Orthorhombic Sc2Nb2SnGe from first principles

This crystal was modelled from ScNbGe (P4/nmm) by replacing 50% of the Ge by Sn in an ordered pattern.

How was it computed?
r2SCAN: meta-GGA DFT (our DFT code), gave the structure
HSE06: hybrid DFT (our DFT code), relaxed for itself
PBEsol: plane-wave DFT (our DFT code), relaxed for itself
HISS+SOC: hybrid DFT (our DFT code), relaxed for itself

Computing times, on virtual CPUs of a shared AMD EPYC server
Method | k-points | One run
r2SCAN (our DFT code) | 6×6×6 | 2.3 min on 1 CPU
PBEsol (our DFT code) | 6×6×6 | 64 s on 1 CPU
TM (VASP) | 6×6×6 | not given
r2SCAN+rVV10 (our DFT code) | 6×6×6 | 68 s on 1 CPU
HSE06 (our DFT code) | 6×6×6 | 80 s on 12 CPUs
HISS+SOC (our DFT code) | 6×6×6 | 8.1 min on 16 CPUs
One run is the wall time to compute the 12-atom cell from scratch, at fixed geometry with those k-points, plus any analysis of its bands, orbitals and charges, which differs between methods.

HSE06 tends to make a metal's bands too wide and its moments too large, so a GGA is often nearer to measurement. HISS+SOC tends to make a metal's bands too wide and its moments too large, so a GGA is often nearer to measurement. HISS is a doubly range-separated hybrid on PBE, with exact exchange only at middle range. The density of states is a broadened average over interpolated bands, and can be 20% or more from the value at the Fermi level itself.

What does the calculation predict?
Formation energy (eV/atom): r2SCAN gives −0.590, HSE06 gives −0.613, PBEsol gives −0.564
Volume per atom (Å³): r2SCAN gives 20.33, HSE06 gives 20.21, PBEsol gives 19.75, HISS+SOC gives 20.15
Density of states within 0.4 eV of E_F (states/eV per atom): r2SCAN gives 0.74, HSE06 gives 0.64, PBEsol gives 0.78, HISS+SOC gives 0.63

It has no band gap in r2SCAN, and the states at the Fermi level are mainly Sc d and Nb d. It has none in HSE06 or HISS+SOC either.

What is known of its stability?
At 0 K, r2SCAN finds no imaginary vibration at the zone centre, though PBEsol finds it unstable against strain.

Where are the atoms?
data_Sc2Nb2SnGe
_symmetry_space_group_name_H-M 'Imma'
_symmetry_Int_Tables_number 74
_cell_length_a 5.664
_cell_length_b 5.676
_cell_length_c 15.18
_cell_angle_alpha 90
_cell_angle_beta 90
_cell_angle_gamma 90
loop_
_atom_site_label
_atom_site_fract_x
_atom_site_fract_y
_atom_site_fract_z
Sc1 0 0.25 0.5801
Sc2 0 0.25 0.073
Sn1 0 0.25 0.3874
Ge1 0 0.75 0.1193
Nb1 0.25 0.0046 0.75